Zr2SiC3 (Cm)

This crystal was built from Ge2SiC3 (Cm; itself made from C by substitution) by replacing Ge by Zr.

How was it computed?
PBEsol: plane-wave DFT (VASP), gave the structure
PET-OMat-S: machine-learned potential, relaxed for itself

Computing times, on virtual CPUs of a shared server
Method | k-points | One run
PBEsol (VASP) | 13×9×13 | 4.1 min on 1 CPU
PET-OMat-S | n/a | under 1 s on 1 CPU
One run is the wall time to compute the 6-atom cell from scratch, at fixed geometry with those k-points, plus any analysis of its bands, orbitals and charges, which differs between methods.

The cell's proportions changed by 53% as it relaxed. The density of states is a broadened average over interpolated bands, and can be 20% or more from the value at the Fermi level itself. The formation energy's elemental references include diamond-cubic C.

Where are the atoms?
The crystal is monoclinic (Cm). Its primitive cell in extended XYZ format, in Å:
6
Lattice="0 2.9471 0 -2.2016 0 4.8014 5.2993 -1.4736 -0.4224" pbc="T T T"
C 0.781 1.474 3.649
C 2.109 0 0.878
C 2.773 1.474 0.356
Si 1.258 0 2.623
Zr 5.19 1.474 -0.3
Zr 4.132 0 1.908

What does the calculation predict?
Property | Method and value
Formation energy (eV/atom) | PBEsol gives 0.226, PET-OMat-S gives 0.215
Volume per atom (Å³) | PBEsol gives 12.04, PET-OMat-S gives 12.38
Bulk modulus (GPa) | PET-OMat-S gives 170
Density of states at E_F (states/eV per atom) | PBEsol gives 0.41

It has no band gap in PBEsol, and the states at the Fermi level are mainly Zr d.

What is known of its stability?
At 0 K, PET-OMat-S finds no imaginary vibration in a supercell of 24 atoms. In PBEsol it is unstable against its elements.